Relaxed structures: V3Mo5

In V3Mo5, every V atom was replaced by Ti, Cr or Zr. Each began in the structure of V3Mo5, and the atoms and the lattice relaxed within its symmetry.

V3Mo5 (Im-3m), relaxed in PBEsol (VASP):
{"group": "Im-3m", "cell": {"a": 6.127}, "sites": [["Mo", "2a", 0, 0, 0], ["Mo", "8c", 0.25, 0.25, 0.25], ["V", "6b", 0, 0, 0.5]]}

V3Mo5 (Im-3m), relaxed in LDA (Quantum ESPRESSO):
{"group": "Im-3m", "cell": {"a": 6.079}, "sites": [["Mo", "2a", 0, 0, 0], ["Mo", "8c", 0.25, 0.25, 0.25], ["V", "6b", 0, 0, 0.5]]}

V3Mo5 (Im-3m), relaxed in TM (VASP):
{"group": "Im-3m", "cell": {"a": 6.166}, "sites": [["Mo", "2a", 0, 0, 0], ["Mo", "8c", 0.25, 0.25, 0.25], ["V", "6b", 0, 0, 0.5]]}

V3Mo5 (Im-3m), relaxed in r2SCAN+rVV10 (VASP):
{"group": "Im-3m", "cell": {"a": 6.161}, "sites": [["Mo", "2a", 0, 0, 0], ["Mo", "8c", 0.25, 0.25, 0.25], ["V", "6b", 0, 0, 0.5]]}

Ti3Mo5 (Im-3m), relaxed in PBEsol (VASP):
{"group": "Im-3m", "cell": {"a": 6.248}, "sites": [["Mo", "2a", 0, 0, 0], ["Mo", "8c", 0.25, 0.25, 0.25], ["Ti", "6b", 0, 0, 0.5]]}

Ti3Mo5 (Im-3m), relaxed in TM (VASP):
{"group": "Im-3m", "cell": {"a": 6.291}, "sites": [["Mo", "2a", 0, 0, 0], ["Mo", "8c", 0.25, 0.25, 0.25], ["Ti", "6b", 0, 0, 0.5]]}

Ti3Mo5 (Im-3m), relaxed in r2SCAN+rVV10 (VASP):
{"group": "Im-3m", "cell": {"a": 6.288}, "sites": [["Mo", "2a", 0, 0, 0], ["Mo", "8c", 0.25, 0.25, 0.25], ["Ti", "6b", 0, 0, 0.5]]}

Cr3Mo5 (Im-3m), relaxed in PBEsol (VASP):
{"group": "Im-3m", "cell": {"a": 6.052}, "sites": [["Cr", "6b", 0, 0, 0.5], ["Mo", "2a", 0, 0, 0], ["Mo", "8c", 0.25, 0.25, 0.25]]}

Cr3Mo5 (Im-3m), relaxed in TM (VASP):
{"group": "Im-3m", "cell": {"a": 6.081}, "sites": [["Cr", "6b", 0, 0, 0.5], ["Mo", "2a", 0, 0, 0], ["Mo", "8c", 0.25, 0.25, 0.25]]}

Cr3Mo5 (Im-3m), relaxed in r2SCAN+rVV10 (VASP):
{"group": "Im-3m", "cell": {"a": 6.079}, "sites": [["Cr", "6b", 0, 0, 0.5], ["Mo", "2a", 0, 0, 0], ["Mo", "8c", 0.25, 0.25, 0.25]]}

Zr3Mo5 (Im-3m), relaxed in PBEsol (VASP):
{"group": "Im-3m", "cell": {"a": 6.5}, "sites": [["Mo", "2a", 0, 0, 0], ["Mo", "8c", 0.25, 0.25, 0.25], ["Zr", "6b", 0, 0, 0.5]]}

Zr3Mo5 (Im-3m), relaxed in LDA (Quantum ESPRESSO):
{"group": "Im-3m", "cell": {"a": 6.449}, "sites": [["Mo", "2a", 0, 0, 0], ["Mo", "8c", 0.25, 0.25, 0.25], ["Zr", "6b", 0, 0, 0.5]]}

Zr3Mo5 (Im-3m), relaxed in TM (VASP):
{"group": "Im-3m", "cell": {"a": 6.544}, "sites": [["Mo", "2a", 0, 0, 0], ["Mo", "8c", 0.25, 0.25, 0.25], ["Zr", "6b", 0, 0, 0.5]]}

Zr3Mo5 (Im-3m), relaxed in r2SCAN+rVV10 (VASP):
{"group": "Im-3m", "cell": {"a": 6.546}, "sites": [["Mo", "2a", 0, 0, 0], ["Mo", "8c", 0.25, 0.25, 0.25], ["Zr", "6b", 0, 0, 0.5]]}

Ti3Mo5 (Im-3m), held on the lattice of V3Mo5, relaxed in r2SCAN (VASP):
{"group": "Im-3m", "cell": {"a": 6.174}, "sites": [["Mo", "2a", 0, 0, 0], ["Mo", "8c", 0.25, 0.25, 0.25], ["Ti", "6b", 0, 0, 0.5]]}

Ti3Mo5 (Im-3m), held on the lattice of V3Mo5, relaxed in PBEsol (VASP):
{"group": "Im-3m", "cell": {"a": 6.127}, "sites": [["Mo", "2a", 0, 0, 0], ["Mo", "8c", 0.25, 0.25, 0.25], ["Ti", "6b", 0, 0, 0.5]]}

Ti3Mo5 (Im-3m), held on the lattice of V3Mo5, relaxed in TM (VASP):
{"group": "Im-3m", "cell": {"a": 6.166}, "sites": [["Mo", "2a", 0, 0, 0], ["Mo", "8c", 0.25, 0.25, 0.25], ["Ti", "6b", 0, 0, 0.5]]}

Ti3Mo5 (Im-3m), held on the lattice of V3Mo5, relaxed in r2SCAN+rVV10 (VASP):
{"group": "Im-3m", "cell": {"a": 6.161}, "sites": [["Mo", "2a", 0, 0, 0], ["Mo", "8c", 0.25, 0.25, 0.25], ["Ti", "6b", 0, 0, 0.5]]}
